Computed properties of WMo3S7Te (P3m1)

The starting structure is that of MoS2 (P6_3/mmc), with 1/4 of the Mo replaced by W and 1/8 of the S replaced by Te in one ordered arrangement.

How was it computed?
We optimised the atoms and lattice with plane-wave PBE+D3(BJ) in VASP, keeping the symmetry. We then ran the hybrid HSE06@PBE (GPAW) on the result. For comparison we relaxed it with the machine-learned potential MACE-MPA-0+D3(BJ).

Computing times, on virtual CPUs of a shared server
Method | k-points | One run
PBE+D3(BJ) (VASP) | 10×10×1 | not given
r2SCAN (GPAW) | 10×10×1 | 4 min on 4 CPUs
HSE06@PBE (GPAW) | 5×5×1 | 96 s on 4 CPUs
MACE-MPA-0+D3(BJ) | n/a | under 1 s on 1 CPU
One run is the wall time to compute the 12-atom cell from scratch, at fixed geometry with those k-points, plus any analysis of its bands, orbitals and charges, which differs between methods.

Spin-orbit coupling is left out of the properties listed below, though the crystal holds Te and W. The formation energy's elemental references include the S8 molecule.

Where are the atoms?
The crystal is trigonal (P3m1). Its primitive cell in POSCAR format:
WMo3S7Te
1.0
-1.5948 2.7622 0
-1.5948 -2.7622 0
0 0 24.6003
S Mo Te W
7 3 1 1
Direct
0 0 0.314
0.6667 0.3333 0.1957
0 0 0.4401
0.6667 0.3333 0.0687
0 0 0.8017
0.6667 0.3333 0.6842
0.6667 0.3333 0.5581
0.6667 0.3333 0.377
0 0 0.6211
0.6667 0.3333 0.8635
0 0 0.9437
0 0 0.1322

What does the calculation predict?
Band gap (eV): PBE+D3(BJ) gives 0.39, HSE06@PBE gives 0.85
Formation energy (eV/atom): PBE+D3(BJ) gives −0.870, MACE-MPA-0+D3(BJ) gives −0.862
Volume per atom (Å³): PBE+D3(BJ) gives 18.06, MACE-MPA-0+D3(BJ) gives 18.44
Bulk modulus (GPa): MACE-MPA-0+D3(BJ) gives 64

In PBE+D3(BJ) the gap is indirect; the valence edge is mainly Mo d and S p; the conduction edge is mainly Mo d and W d.

What is known of its stability?
At 0 K, MACE-MPA-0+D3(BJ) finds no imaginary vibration in a supercell of 48 atoms.